Relaxed structures: HfNb2TiC4

Films of HfNb2TiC4 with (010) faces were cut to different thicknesses. Each has the bulk's composition, and bare surfaces. Indices refer to the conventional cell of the ordered crystal (C2/m). On the hexagonal axes of the simpler crystal in which Ti and Hf aren't told apart, (010) is of the type {11-20}. The in-plane lattice was held at the bulk's, and all atoms relaxed.

The (010) surface of HfNb2TiC4 (C2/m), 4.7 Å film, relaxed in PBEsol (GPAW):
24
Lattice="5.4525 0 0 -1.8121 10.3003 0 0 0 16.149" pbc="T T F"
C 4.642 1.312 6.523
C 2.763 3.809 6.494
C 0.877 6.491 6.494
C -1.002 8.988 6.523
Hf 2.726 0 6.56
Nb 0.893 2.569 6.659
Ti -0.906 5.15 6.692
Nb 2.747 7.731 6.659
Ti 0 0 8.075
C 1.811 1.271 8.075
Nb 3.641 2.582 8.075
C -0.023 3.855 8.075
Hf 1.82 5.15 8.075
C 3.664 6.445 8.075
Nb 0 7.718 8.075
C 1.829 9.03 8.075
Nb 0.893 2.569 9.49
Ti -0.906 5.15 9.457
Nb 2.747 7.731 9.49
Hf 2.726 0 9.589
C 4.642 1.312 9.626
C -1.002 8.988 9.626
C 2.763 3.809 9.655
C 0.877 6.491 9.655

The (010) surface of HfNb2TiC4 (C2/m), 6.3 Å film, relaxed in PBEsol (GPAW):
32
Lattice="5.4525 0 0 -1.8121 10.3003 0 0 0 17.7236" pbc="T T F"
Hf 2.726 0 6.534
C 2.734 3.801 6.514
C 0.907 6.499 6.514
C 4.632 1.305 6.565
C -0.991 8.995 6.565
Nb 0.911 2.568 6.716
Ti -0.906 5.15 6.712
Nb 2.729 7.732 6.716
Nb 3.649 2.578 7.947
Nb -0.008 7.722 7.947
Ti 0 0 8.007
C 1.792 1.29 8.023
C -0.018 3.853 8.032
Hf 1.82 5.15 8.031
C 3.659 6.448 8.032
C 1.849 9.011 8.023
Hf 2.726 0 9.693
C 4.565 1.297 9.691
C 2.755 3.861 9.701
Ti -0.906 5.15 9.716
C 0.886 6.44 9.701
C -0.925 9.003 9.691
Nb 0.898 2.572 9.777
Nb 2.743 7.728 9.777
Ti 0 0 11.011
Nb 3.635 2.582 11.008
Nb 0.005 7.719 11.008
C 1.813 1.349 11.21
C -0.085 3.845 11.159
Hf 1.82 5.15 11.19
C 3.726 6.455 11.159
C 1.828 8.952 11.21

The (010) surface of HfNb2TiC4 (C2/m), 7.9 Å film, relaxed in PBEsol (GPAW):
40
Lattice="5.4525 0 0 -1.8121 10.3003 0 0 0 19.2981" pbc="T T F"
Hf 2.726 0 6.549
C 2.745 3.799 6.514
C 0.896 6.502 6.514
C 4.633 1.316 6.558
C -0.993 8.984 6.558
Nb 0.897 2.575 6.7
Ti -0.906 5.15 6.722
Nb 2.743 7.725 6.7
Ti 0 0 8.044
C 1.795 1.283 8.02
Nb 3.641 2.578 8.013
C -0.024 3.858 8.048
Hf 1.82 5.15 8.042
C 3.664 6.442 8.048
Nb 0 7.722 8.013
C 1.845 9.017 8.02
Hf 2.726 0 9.649
C 4.585 1.287 9.649
Nb 0.895 2.565 9.649
C 2.769 3.847 9.649
Ti -0.906 5.15 9.649
C 0.872 6.453 9.649
Nb 2.745 7.735 9.649
C -0.944 9.014 9.649
Ti 0 0 11.255
C 1.795 1.283 11.278
Nb 3.641 2.578 11.285
C -0.024 3.858 11.25
Hf 1.82 5.15 11.256
C 3.664 6.442 11.25
Nb 0 7.722 11.285
C 1.845 9.017 11.278
Nb 0.897 2.575 12.598
Ti -0.906 5.15 12.576
Nb 2.743 7.725 12.598
Hf 2.726 0 12.749
C 4.633 1.316 12.74
C -0.993 8.984 12.74
C 2.745 3.799 12.785
C 0.896 6.502 12.785
